Relaxed structures: MoReS4

In a sheet of MoReS4, every Re atom was replaced by Zr or W. Each began in the structure of MoReS4, and the atoms and the in-plane lattice relaxed within its symmetry.

A sheet of MoZrS4, held on the lattice of MoReS4, relaxed in PBEsol (VASP):
6
Lattice="5.4622 0 0 0 3.0865 0 0 0 16.2771" pbc="T T F"
S 3.589 0 6.437
S 1 1.543 6.551
Mo 1.848 0 8.138
Zr 4.493 1.543 8.138
S 1 1.543 9.725
S 3.589 0 9.838
